Relaxed structures: Ba2AuP

One point defect at a time was put into Ba2AuP: P vacancy; Ba interstitial; H interstitial. The perfect cell has 28 atoms. Its lattice was held, and the atoms relaxed.

Ba2AuP (R-3m), relaxed in r2SCAN+D3(BJ)-ATM:
{"group": "R-3m", "cell": {"a": 4.685, "c": 22.809}, "sites": [["Au", "3a", 0, 0, 0], ["Ba", "6c", 0, 0, 0.2401], ["P", "3b", 0, 0, 0.5]]}

A neutral P vacancy in Ba2AuP (R-3m), 28-atom cell, spin-polarized, relaxed in r2SCAN:
{"group": "R-3", "cell": {"a": 12.454, "c": 23.022}, "sites": [["Au", "3b", 0, 0, 0.5], ["Au", "18f", 0.0477, 0.815, 0.1644], ["Ba", "6c", 0, 0, 0.2596], ["Ba", "18f", 0.048, 0.8095, 0.4081], ["Ba", "18f", 0.0507, 0.7974, 0.9227], ["P", "18f", 0.0504, 0.8085, 0.6669]]}

A neutral P vacancy in Ba2AuP (R-3m), 28-atom cell, spin-polarized, relaxed in PBEsol:
{"group": "R-3", "cell": {"a": 12.25, "c": 22.467}, "sites": [["Au", "3b", 0, 0, 0.5], ["Au", "18f", 0.0485, 0.8157, 0.1644], ["Ba", "6c", 0, 0, 0.259], ["Ba", "18f", 0.0481, 0.8092, 0.4097], ["Ba", "18f", 0.0521, 0.7984, 0.9214], ["P", "18f", 0.0501, 0.8079, 0.6663]]}

A neutral P vacancy in Ba2AuP (R-3m), 28-atom cell, spin-polarized, relaxed in r2SCAN+D3(BJ)-ATM:
{"group": "R-3", "cell": {"a": 12.396, "c": 22.809}, "sites": [["Au", "3b", 0, 0, 0.5], ["Au", "18f", 0.0475, 0.8146, 0.1644], ["Ba", "6c", 0, 0, 0.2593], ["Ba", "18f", 0.0483, 0.8096, 0.4086], ["Ba", "18f", 0.0504, 0.7984, 0.9226], ["P", "18f", 0.0506, 0.8086, 0.6668]]}

A neutral Ba interstitial in Ba2AuP (R-3m), 28-atom cell, relaxed in r2SCAN:
29
Lattice="-2.3535 6.7941 -7.6739 -7.0606 1.3588 7.6739 4.7071 5.4353 7.6739" pbc="T T T"
Ba -2.14 6.439 -1.561
Au -2.361 9.979 -0.874
Au -4.514 8.218 -0.218
Au 0.004 8.752 0.052
Au -2.159 3.864 0.592
P 0.171 2.939 1.667
Ba -6.741 9.204 1.916
Ba 0.013 6.146 2.235
Ba -2.261 9.569 2.312
Ba -4.543 5.563 2.374
Ba 2.56 9.558 2.556
P -4.602 11.046 3.551
P 0.191 11.272 3.719
Ba -1.725 2.179 3.955
P -6.95 7.027 4.135
P -2.265 7.008 4.177
P -4.647 3.081 4.327
P 2.383 6.944 4.44
Ba 2.148 3.862 4.663
Ba -2.276 12.392 5.449
Ba -4.675 8.505 5.792
Ba 0.017 8.601 5.81
Ba -6.944 4.365 5.958
Ba -2.723 4.833 6.326
Au -4.851 11.758 7.17
Au -2.369 9.995 7.857
Au -4.899 5.793 8.344
Ba 2.532 5.848 8.298
Ba -2.273 7.235 10.086

A neutral Ba interstitial in Ba2AuP (R-3m), 28-atom cell, relaxed in PBEsol:
29
Lattice="-2.3151 6.6831 -7.4892 -6.9452 1.3366 7.4892 4.6302 5.3465 7.4892" pbc="T T T"
Ba -2.094 6.348 -1.537
Au -4.295 8.233 -0.171
Au -0.039 8.642 0.068
Au -2.089 3.775 0.565
P 0.138 2.802 1.574
Ba -6.518 9.114 1.93
Ba -0.046 6.081 2.124
Ba -4.472 5.456 2.239
Ba 2.495 9.411 2.366
Ba -2.267 9.521 2.366
P 0.201 11.086 3.646
Ba -1.702 2.131 3.863
P -4.517 10.918 3.905
P -6.833 6.904 3.992
P -2.262 6.9 4.045
P -4.566 3.029 4.217
P 2.319 6.817 4.309
Ba 1.897 3.798 4.36
Ba -2.073 12.25 5.517
Ba 0.017 8.439 5.691
Ba -6.862 4.297 5.765
Ba -4.624 8.239 5.775
Ba -2.73 4.774 6.157
Au -4.84 11.394 6.536
Au 0.04 3.412 6.756
Au -2.33 9.739 7.659
Ba 2.588 5.651 7.936
Au -4.827 5.606 8.263
Ba -2.216 7.06 9.908

A neutral Ba interstitial in Ba2AuP (R-3m), 28-atom cell, relaxed in r2SCAN+D3(BJ)-ATM:
29
Lattice="-2.3426 6.7624 -7.6031 -7.0277 1.3525 7.6031 4.6851 5.4099 7.6031" pbc="T T T"
Ba -2.125 6.397 -1.535
Au -2.332 9.924 -0.885
Au -4.496 8.144 -0.245
Au 0.032 8.71 0.047
Au -2.151 3.836 0.623
P 0.208 2.966 1.675
Ba -6.754 9.101 1.828
Ba 0.019 6.136 2.264
Ba -2.242 9.485 2.269
Ba -4.511 5.544 2.364
Ba 2.54 9.477 2.561
P -4.584 10.997 3.389
P 0.189 11.197 3.663
Ba -1.721 2.148 3.894
P -6.921 6.999 4.094
P -2.259 6.979 4.182
P -4.623 3.078 4.319
P 2.369 6.882 4.501
Ba 2.146 3.784 4.563
Ba -2.285 12.32 5.343
Ba -4.652 8.481 5.743
Ba -0.003 8.599 5.795
Ba -6.897 4.364 5.944
Ba -2.692 4.804 6.325
Au -4.796 11.734 7.14
Au -2.354 10.004 7.797
Ba 2.438 5.813 8.114
Au -4.866 5.835 8.277
Ba -2.268 7.248 9.997

A neutral H interstitial in Ba2AuP (R-3m), 28-atom cell, spin-polarized, relaxed in r2SCAN:
{"group": "R3", "cell": {"a": 12.454, "c": 23.022}, "sites": [["Au", "3a", 0, 0, 0.8575], ["Au", "9b", 0.0478, 0.8142, 0.5224], ["Au", "9b", 0.1489, 0.4336, 0.8597], ["Ba", "3a", 0, 0, 0.097], ["Ba", "3a", 0, 0, 0.6179], ["Ba", "9b", 0.0473, 0.8091, 0.7652], ["Ba", "9b", 0.0509, 0.8033, 0.2838], ["Ba", "9b", 0.1351, 0.4172, 0.0985], ["Ba", "9b", 0.1428, 0.4284, 0.6164], ["H", "3a", 0, 0, 0.4214], ["P", "3a", 0, 0, 0.3585], ["P", "9b", 0.0472, 0.8089, 0.0235], ["P", "9b", 0.1421, 0.4285, 0.3581]]}

A neutral H interstitial in Ba2AuP (R-3m), 28-atom cell, spin-polarized, relaxed in PBEsol:
{"group": "R3", "cell": {"a": 12.25, "c": 22.467}, "sites": [["Au", "3a", 0, 0, 0.7146], ["Au", "9b", 0.0477, 0.8147, 0.3796], ["Au", "9b", 0.1497, 0.4339, 0.7169], ["Ba", "3a", 0, 0, 0.474], ["Ba", "3a", 0, 0, 0.9551], ["Ba", "9b", 0.0471, 0.8087, 0.6238], ["Ba", "9b", 0.0512, 0.8042, 0.14], ["Ba", "9b", 0.1352, 0.417, 0.957], ["Ba", "9b", 0.1427, 0.4281, 0.4721], ["H", "3a", 0, 0, 0.282], ["P", "3a", 0, 0, 0.2166], ["P", "9b", 0.0471, 0.809, 0.8804], ["P", "9b", 0.142, 0.4287, 0.2155]]}

A neutral H interstitial in Ba2AuP (R-3m), 28-atom cell, spin-polarized, relaxed in r2SCAN+D3(BJ)-ATM:
{"group": "R3", "cell": {"a": 12.396, "c": 22.809}, "sites": [["Au", "3a", 0, 0, 0.8574], ["Au", "9b", 0.0478, 0.8144, 0.5223], ["Au", "9b", 0.1492, 0.4337, 0.8597], ["Ba", "3a", 0, 0, 0.0973], ["Ba", "3a", 0, 0, 0.6175], ["Ba", "9b", 0.0473, 0.809, 0.7657], ["Ba", "9b", 0.0511, 0.8036, 0.2834], ["Ba", "9b", 0.1352, 0.4172, 0.0989], ["Ba", "9b", 0.1428, 0.4282, 0.6158], ["H", "3a", 0, 0, 0.4222], ["P", "3a", 0, 0, 0.3586], ["P", "9b", 0.0472, 0.809, 0.0234], ["P", "9b", 0.1421, 0.4286, 0.3582]]}
